Trigonal Rb2CuMnCl6 from first principles

The starting structure is a calculated one, made by putting other elements into a structure from the Materials Project or the Crystallography Open Database and relaxing it with the learned potential PET-OMat.

Method
Structure relaxed by r2SCAN in the program VASP. Relaxed separately: PBEsol (GPAW).

Computing times, on virtual CPUs of a shared Intel Xeon server
Method | k-points | One run
r2SCAN (VASP) | 5×5×5 | not given
r2SCAN (GPAW) | 5×5×5 | 5.3 min on 8 CPUs
PBEsol (GPAW) | 5×5×5 | 2.2 min on 8 CPUs
TM (VASP) | 5×5×5 | not given
revTPSS (VASP) | 5×5×5 | not given
mBEEF (VASP) | 5×5×5 | not given
HSE06 (VASP) | 3×3×3 | not given
One run is the wall time to compute the 10-atom cell from scratch, at fixed geometry with those k-points, plus any analysis of its bands, orbitals and charges, which differs between methods.

A machine-learned potential finds that this structure, once disturbed, distorts and gains at least 14 meV per atom. r2SCAN tends to overstate a metal's moments. r2SCAN often misses the gap of magnetic compounds like this one. The formation energy's elemental references include antiferromagnetic fcc Mn. The density of states is a broadened average over interpolated bands, and can be 20% or more from the value at the Fermi level itself. The spins were started parallel, and another order may lie lower.

Structure
The crystal is trigonal (P-3m1). Its primitive cell in POSCAR format:
Rb2CuMnCl6
1.0
7.0182 0 0
-3.5091 6.0779 0
0 0 5.9922
Cl Mn Cu Rb
6 1 1 2
Direct
0.1617 0.8383 0.7536
0.8383 0.1617 0.2464
0.1617 0.3234 0.7536
0.8383 0.6766 0.2464
0.6766 0.8383 0.7536
0.3234 0.1617 0.2464
0 0 0.5
0 0 0
0.3333 0.6667 0.2434
0.6667 0.3333 0.7566

Stability
At 0 K, the machine-learned potential MACE-MPA-0 finds it unstable, with imaginary vibration at the zone centre (down to 40i cm⁻¹).

Properties
Property | r2SCAN | PBEsol
Formation energy (eV/atom) | −1.612 | n/a
Spin moment per atom (μB) | 0.55 | 0.40
Volume per atom (Å³) | 25.56 | n/a
Density of states at E_F (states/eV per atom) | 0.74 | 0.42

It has no band gap in r2SCAN, and the states at the Fermi level are mainly Cu d, Cl p and Mn d. In GPAW, r2SCAN converged to another spin state. PBEsol+DMFT in the program w2dynamics has no result, as it moved more charge than its fixed density allows.